Relaxed structures: Cd2SeTe

The crystal structure of Cd2SeTe was changed from P4/nmm to R-3m or Pmn21. The composition was held, and the atoms and the lattice relaxed within each structure's symmetry.

Cd2SeTe (R-3m), relaxed in r2SCAN+rVV10 (VASP):
{"group": "R-3m", "cell": {"a": 4.132, "c": 20.46}, "sites": [["Cd", "6c", 0, 0, 0.2444], ["Se", "3b", 0, 0, 0.5], ["Te", "3a", 0, 0, 0]]}

Cd2SeTe (R-3m), relaxed in rev-vdW-DF2 (VASP):
{"group": "R-3m", "cell": {"a": 4.138, "c": 20.688}, "sites": [["Cd", "6c", 0, 0, 0.2441], ["Se", "3b", 0, 0, 0.5], ["Te", "3a", 0, 0, 0]]}
